Relaxed structures: Ge7Si3

One point defect at a time was put into Ge7Si3: Si vacancy (site 3 of 3); Ge vacancy (site 6 of 7). The perfect cell has 30 atoms. Its lattice was held, and the atoms relaxed.

A neutral Si vacancy (site 3 of 3) in Ge7Si3 (Cm), 30-atom cell, relaxed in PBEsol (GPAW):
29
Lattice="5.9478 -3.434 -0.002 0.0011 -6.866 -0.001 0.0037 2.2863 -16.1718" pbc="T T T"
Ge 5.933 -5.715 -15.466
Ge 3.987 -2.281 -15.465
Ge 1.987 -5.747 -15.448
Ge 5.94 -5.718 -12.967
Ge 3.98 -2.285 -12.966
Ge 1.987 -5.737 -12.936
Ge 1.986 -3.423 -12.077
Ge 3.98 -6.876 -12.046
Ge 5.941 -3.443 -12.046
Ge 1.987 -3.421 -9.562
Ge 3.979 -6.873 -9.544
Ge 5.942 -3.44 -9.544
Si 0.04 -4.596 -8.711
Si 3.934 -4.596 -8.713
Si 1.986 -1.109 -8.707
Ge 0.186 -4.674 -6.252
Ge 3.784 -4.676 -6.255
Ge 1.986 -0.94 -6.243
Si 5.945 -5.721 -5.671
Si 3.972 -2.289 -5.67
Ge 1.981 -5.728 -3.937
Ge 5.946 -5.725 -3.283
Ge 3.967 -2.292 -3.282
Ge 3.86 -6.81 -2.563
Ge 1.982 -3.553 -2.565
Ge 0.104 0.057 -2.56
Si 0.04 -6.847 -0.114
Si 3.926 -6.848 -0.116
Si 1.982 -3.473 -0.117

A neutral Ge vacancy (site 6 of 7) in Ge7Si3 (Cm), 30-atom cell, relaxed in PBEsol (GPAW):
29
Lattice="5.9478 -3.434 -0.002 0.0011 -6.866 -0.001 0.0037 2.2863 -16.1718" pbc="T T T"
Ge 1.983 -5.745 -15.5
Ge 5.936 -5.723 -15.515
Ge 3.973 -2.292 -15.512
Ge 1.986 -5.74 -12.99
Ge 5.938 -5.717 -13.013
Ge 3.978 -2.286 -13.01
Ge 3.976 -6.874 -12.089
Ge 1.984 -3.427 -12.122
Ge 5.942 -3.44 -12.089
Ge 3.984 -6.873 -9.592
Ge 1.987 -3.415 -9.611
Ge 5.94 -3.439 -9.593
Si 0.035 -4.588 -8.773
Si 3.942 -4.588 -8.779
Si 1.988 -1.115 -8.772
Ge 0.052 -4.593 -6.32
Ge 3.934 -4.592 -6.329
Ge 1.992 -1.089 -6.317
Si 0.007 -2.279 -5.596
Si 3.975 -2.282 -5.597
Si 1.997 -5.708 -5.289
Ge 5.939 -5.727 -3.19
Ge 3.97 -2.298 -3.188
Ge 1.977 -3.81 -2.65
Ge 3.635 -6.692 -2.642
Ge 0.32 0.175 -2.622
Si 0.03 -6.855 -0.166
Si 3.924 -6.854 -0.177
Si 1.978 -3.478 -0.182
